Relaxed structures: CdHg3Te4

In CdHg3Te4, every Hg atom was replaced by Be, Mg or Pb. Each began in the structure of CdHg3Te4, and the atoms and the lattice relaxed within its symmetry.

CdHg3Te4 (Pmm2), relaxed in r2SCAN (our DFT code):
{"group": "Pmm2", "cell": {"a": 4.648, "b": 9.29, "c": 6.566}, "sites": [["Cd", "1d", 0.5, 0.5, 0.5002], ["Hg", "1c", 0.5, 0, 0.5003], ["Hg", "2g", 0, 0.25, 0.0001], ["Te", "1a", 0, 0, 0.7502], ["Te", "1b", 0, 0.5, 0.7485], ["Te", "2h", 0.5, 0.2503, 0.2503]]}

CdHg3Te4 (Pmm2), relaxed in PBEsol (our DFT code):
{"group": "Pmm2", "cell": {"a": 4.603, "b": 9.2, "c": 6.5}, "sites": [["Cd", "1d", 0.5, 0.5, 0.5], ["Hg", "1c", 0.5, 0, 0.5005], ["Hg", "2g", 0, 0.2502, 0.0001], ["Te", "1a", 0, 0, 0.7504], ["Te", "1b", 0, 0.5, 0.7483], ["Te", "2h", 0.5, 0.2503, 0.2504]]}

CdHg3Te4 (Pmm2), relaxed in SCAN (VASP):
{"group": "Pmm2", "cell": {"a": 4.597, "b": 9.186, "c": 6.5}, "sites": [["Cd", "1d", 0.5, 0.5, 0.498], ["Hg", "1c", 0.5, 0, 0.5022], ["Hg", "2g", 0, 0.2496, 0.0005], ["Te", "1a", 0, 0, 0.75], ["Te", "1b", 0, 0.5, 0.7514], ["Te", "2h", 0.5, 0.2481, 0.2487]]}

CdHg3Te4 (Pmm2), relaxed in PBE0 (our DFT code):
{"group": "Pmm2", "cell": {"a": 4.636, "b": 9.266, "c": 6.554}, "sites": [["Cd", "1d", 0.5, 0.5, 0.5005], ["Hg", "1c", 0.5, 0, 0.4999], ["Hg", "2g", 0, 0.2498, 0.0001], ["Te", "1a", 0, 0, 0.7498], ["Te", "1b", 0, 0.5, 0.7497], ["Te", "2h", 0.5, 0.25, 0.25]]}

CdHg3Te4 (Pmm2), relaxed in HSE06 (our DFT code):
{"group": "Pmm2", "cell": {"a": 4.643, "b": 9.282, "c": 6.56}, "sites": [["Cd", "1d", 0.5, 0.5, 0.5003], ["Hg", "1c", 0.5, 0, 0.5001], ["Hg", "2g", 0, 0.2498, 0.0001], ["Te", "1a", 0, 0, 0.7498], ["Te", "1b", 0, 0.5, 0.7497], ["Te", "2h", 0.5, 0.2499, 0.25]]}

CdBe3Te4 (Pmm2), relaxed in PBEsol (our DFT code):
{"group": "Pmm2", "cell": {"a": 4.079, "b": 8.27, "c": 5.848}, "sites": [["Be", "1c", 0.5, 0, 0.4968], ["Be", "2g", 0, 0.2351, 0.999], ["Cd", "1d", 0.5, 0.5, 0.4953], ["Te", "1a", 0, 0, 0.7351], ["Te", "1b", 0, 0.5, 0.8118], ["Te", "2h", 0.5, 0.2244, 0.2315]]}

CdBe3Te4 (Pmm2), relaxed in HSE06 (our DFT code):
{"group": "Pmm2", "cell": {"a": 4.103, "b": 8.323, "c": 5.89}, "sites": [["Be", "1c", 0.5, 0, 0.4957], ["Be", "2g", 0, 0.2349, 0.9993], ["Cd", "1d", 0.5, 0.5, 0.4957], ["Te", "1a", 0, 0, 0.735], ["Te", "1b", 0, 0.5, 0.8125], ["Te", "2h", 0.5, 0.2241, 0.2313]]}

CdMg3Te4 (Pmm2), relaxed in r2SCAN (our DFT code):
{"group": "Pmm2", "cell": {"a": 4.592, "b": 9.174, "c": 6.483}, "sites": [["Cd", "1d", 0.5, 0.5, 0.4987], ["Mg", "1c", 0.5, 0, 0.5016], ["Mg", "2g", 0, 0.2484, 0.0001], ["Te", "1a", 0, 0, 0.7489], ["Te", "1b", 0, 0.5, 0.7566], ["Te", "2h", 0.5, 0.2464, 0.247]]}

CdPb3Te4 (Pmm2), relaxed in PBEsol (our DFT code):
{"group": "Pmm2", "cell": {"a": 4.528, "b": 12.559, "c": 4.532}, "sites": [["Cd", "1d", 0.5, 0.5, 0.4818], ["Pb", "1c", 0.5, 0, 0.3637], ["Pb", "2g", 0, 0.2534, 0.8587], ["Te", "1a", 0, 0, 0.8555], ["Te", "1b", 0, 0.5, 0.8808], ["Te", "2h", 0.5, 0.2639, 0.3504]]}

CdPb3Te4 (Pmm2), relaxed in SCAN (VASP):
{"group": "Pmm2", "cell": {"a": 4.575, "b": 12.646, "c": 4.627}, "sites": [["Cd", "1d", 0.5, 0.5, 0.4936], ["Pb", "1c", 0.5, 0, 0.3741], ["Pb", "2g", 0, 0.2539, 0.8734], ["Te", "1a", 0, 0, 0.8415], ["Te", "1b", 0, 0.5, 0.8631], ["Te", "2h", 0.5, 0.2649, 0.3405]]}

CdPb3Te4 (Pmm2), relaxed in PBE0 (our DFT code):
{"group": "Pmm2", "cell": {"a": 4.591, "b": 12.693, "c": 4.641}, "sites": [["Cd", "1d", 0.5, 0.5, 0.4914], ["Pb", "1c", 0.5, 0, 0.3771], ["Pb", "2g", 0, 0.2542, 0.8738], ["Te", "1a", 0, 0, 0.8451], ["Te", "1b", 0, 0.5, 0.8576], ["Te", "2h", 0.5, 0.265, 0.3406]]}

CdPb3Te4 (Pmm2), relaxed in HSE06 (our DFT code):
{"group": "Pmm2", "cell": {"a": 4.591, "b": 12.697, "c": 4.627}, "sites": [["Cd", "1d", 0.5, 0.5, 0.4896], ["Pb", "1c", 0.5, 0, 0.3735], ["Pb", "2g", 0, 0.254, 0.8715], ["Te", "1a", 0, 0, 0.8475], ["Te", "1b", 0, 0.5, 0.8596], ["Te", "2h", 0.5, 0.2646, 0.3434]]}

CdPb3Te4 (Pmm2), held on the lattice of CdHg3Te4, relaxed in r2SCAN (our DFT code):
{"group": "Pmm2", "cell": {"a": 4.656, "b": 9.302, "c": 6.553}, "sites": [["Cd", "1d", 0.5, 0.5, 0.396], ["Pb", "1c", 0.5, 0, 0.5906], ["Pb", "2g", 0, 0.3116, 0.0053], ["Te", "1a", 0, 0, 0.8753], ["Te", "1b", 0, 0.5, 0.6157], ["Te", "2h", 0.5, 0.2205, 0.2559]]}

CdPb3Te4 (Pmm2), held on the lattice of CdHg3Te4, relaxed in PBEsol (our DFT code):
{"group": "Pmm2", "cell": {"a": 4.613, "b": 9.215, "c": 6.481}, "sites": [["Cd", "1d", 0.5, 0.5, 0.3797], ["Pb", "1c", 0.5, 0, 0.6035], ["Pb", "2g", 0, 0.3205, 0.0047], ["Te", "1a", 0, 0, 0.8916], ["Te", "1b", 0, 0.5, 0.6078], ["Te", "2h", 0.5, 0.2136, 0.254]]}

CdPb3Te4 (Pmm2), held on the lattice of CdHg3Te4, relaxed in HSE06 (our DFT code):
{"group": "Pmm2", "cell": {"a": 4.649, "b": 9.289, "c": 6.549}, "sites": [["Cd", "1d", 0.5, 0.5, 0.3996], ["Pb", "1c", 0.5, 0, 0.5887], ["Pb", "2g", 0, 0.3084, 0.0058], ["Te", "1a", 0, 0, 0.873], ["Te", "1b", 0, 0.5, 0.617], ["Te", "2h", 0.5, 0.2214, 0.2551]]}
